Crystal record: Hf4Fe3Ir (P4/mmm)

This crystal was derived from Ti4Fe3Ir (P4/mmm) by replacing Ti by Hf.

VASP relaxed the cell in PBEsol, with PBE PAW potentials (Fe, Hf_pv, Ir), a 450 eV cutoff, Gaussian smearing of 0.1 eV. A copy was also relaxed with the hybrid HSE06 (our DFT code) and the machine-learned potential PET-OMat-S.

Computing times, on virtual CPUs of a shared AMD EPYC server
Method | k-points | One run
PBEsol (VASP) | 12×12×3 | not given
r2SCAN (our DFT code) | 12×12×3 | 13 min on 1 CPU
HSE06 (our DFT code) | 10×10×3 | 67 s on 16 CPUs
PET-OMat-S | n/a | under 1 s on 1 CPU
PBEsol+DMFT (w2dynamics) | 12×12×4 | not given
One run is the wall time to compute the 8-atom cell from scratch, at fixed geometry with those k-points, plus any analysis of its bands, orbitals and charges, which differs between methods. DMFT's k-points and times are for primitive cells, which can have fewer atoms, and one run covers its bands and all the iterations of its loop.

The anisotropy is the energy with the spins across an axis, as a mean over such directions, less that with them along it. Here that axis is the crystal's main axis of symmetry. It is the spin-orbit part alone, with no dipolar or shape energy, for a perfectly ordered crystal at 0 K, from the magnetic force theorem on a finer k-mesh than the one listed (in the first method, 21×21×5). In tests on 17 metals, PBEsol gave the measured sign for 16, but came within a factor of two for only 10. HSE06 tends to make a metal's bands too wide and its moments too large, so a GGA is often nearer to measurement. The spins were started parallel, and another order may lie lower.

{"space_group": "P4/mmm (No. 123)", "abc_angstrom": [3.131, 3.131, 12.564], "angles": [90, 90, 90], "sites": [["Hf", "2g", 0, 0, 0.1222], ["Hf", "2g", 0, 0, 0.366], ["Fe", "1c", 0.5, 0.5, 0], ["Fe", "2h", 0.5, 0.5, 0.2474], ["Ir", "1d", 0.5, 0.5, 0.5]]}

Property | PBEsol | HSE06 | PET-OMat-S
Formation energy (eV/atom) | −0.508 | n/a | −0.488
Spin moment per atom (μB) | 0.10 | 0.57 | n/a
Volume per atom (Å³) | 15.40 | n/a | 16.01
Magnetocrystalline anisotropy (positive for an easy axis), in meV/atom | −0.001 | n/a | n/a

It has no band gap in PBEsol. It has none in HSE06 either. r2SCAN in our DFT code disagrees on the magnetocrystalline anisotropy (positive for an easy axis), giving −0.140 meV/atom. Dynamical mean-field theory (PBEsol+DMFT in w2dynamics; U = 6.6 eV and J = 0.82 eV on Fe d) describes the paramagnet at 600 K. Such results depend on U and J. The paramagnet is a Fermi liquid. It has a mass enhancement of 1.5 and no large unscreened d moment.

At 0 K, PBEsol in our DFT code finds no imaginary vibration at the zone centre.